Relaxed structures: CaCrO4

One point defect at a time was put into CaCrO4: O vacancy; Ca vacancy; Cr-on-Ca antisite. The perfect cell has 36 atoms. Its lattice was held, and the atoms relaxed.

A neutral O vacancy in CaCrO4 (I41/amd), 36-atom cell, spin-polarized, relaxed in PBE:
35
Lattice="0 7.3342 0 7.3342 0 0 -3.6671 -3.6671 -9.4566" pbc="T T T"
Cr 0 0.028 -9.426
O -1.392 3.678 -8.978
O 1.392 3.678 -8.978
O -1.301 0.036 -8.395
O 1.301 0.036 -8.395
Cr 0 3.893 -8.11
Ca 3.667 -0.001 -7.861
O 3.667 -2.368 -7.255
O 3.667 2.335 -7.32
O 0 -2.541 -6.647
Ca 0 -0.311 -6.288
Cr 3.667 3.624 -6.286
O 2.352 -0.035 -5.742
O 4.982 -0.035 -5.742
O 2.352 3.591 -5.275
O 4.982 3.591 -5.275
Cr 3.667 -0.036 -4.739
Ca 0 3.71 -4.616
O 0 1.313 -4.352
O 0 -1.306 -4.095
O 3.667 -1.345 -3.724
O 3.667 1.28 -3.735
Cr 0 0.093 -3.213
Ca 3.667 3.628 -3.152
O 1.315 3.666 -2.544
O 6.019 3.666 -2.544
O 1.312 0.144 -2.216
O 6.023 0.144 -2.216
Ca 3.667 -0.014 -1.654
Cr 0 3.693 -1.536
O 3.667 4.987 -0.995
O 3.667 2.36 -0.946
O 0 5.025 -0.565
O 0 2.401 -0.503
Ca 0 0.044 -0.024

A neutral Ca vacancy in CaCrO4 (I41/amd), 36-atom cell, spin-polarized, relaxed in PBE:
{"group": "I-4m2", "cell": {"a": 7.334, "c": 18.913}, "sites": [["Ca", "2b", 0, 0, 0.5], ["Ca", "4e", 0, 0, 0.1707], ["Ca", "4f", 0, 0.5, 0.0828], ["Cr", "2a", 0, 0, 0], ["Cr", "2c", 0, 0.5, 0.25], ["Cr", "4e", 0, 0, 0.3355], ["Cr", "4f", 0, 0.5, 0.584], ["O", "8i", 0, 0.1765, 0.7167], ["O", "8i", 0, 0.1791, 0.0531], ["O", "8i", 0, 0.182, 0.3891], ["O", "8i", 0, 0.3152, 0.8673], ["O", "8i", 0, 0.3202, 0.5303], ["O", "8i", 0, 0.3211, 0.1969]]}

A neutral Cr-on-Ca antisite in CaCrO4 (I41/amd), 36-atom cell, spin-polarized, relaxed in PBE:
36
Lattice="0 7.3342 0 7.3342 0 0 -3.6671 -3.6671 -9.4566" pbc="T T T"
Ca 3.608 -3.639 -9.436
O -1.364 3.729 -8.895
O 1.263 3.716 -8.88
O 1.279 0.018 -8.48
O -1.342 0.078 -8.458
Cr -2.976 -0.697 -7.882
Cr -0.053 3.715 -7.882
O 3.583 -2.33 -7.306
O 3.644 2.383 -7.283
O -0.067 -2.309 -6.868
O -0.054 2.399 -6.883
Ca -0.033 0.054 -6.328
Cr 3.627 3.65 -6.267
O 4.827 -0.174 -6.035
O 2.195 -0.033 -5.559
O 4.954 3.689 -5.267
O 2.315 3.635 -5.248
Cr 3.627 -0.044 -4.807
Ca -0.028 3.668 -4.701
O -0.104 1.316 -4.212
O -0.102 -1.307 -4.104
O 3.8 1.292 -3.854
O 3.701 -1.315 -3.75
Cr -0.047 0.042 -3.153
Ca 3.665 3.664 -3.153
O 1.31 3.628 -2.557
O 6.037 3.529 -2.453
O 1.302 0.097 -2.203
O 6.013 0.099 -2.095
Ca 3.661 0.023 -1.606
Cr 0.038 3.702 -1.5
O 3.694 5.014 -1.059
O 3.64 2.375 -1.039
O 0.027 5.134 -0.748
O 0.169 2.502 -0.272
Cr 3.678 3.702 -0.04
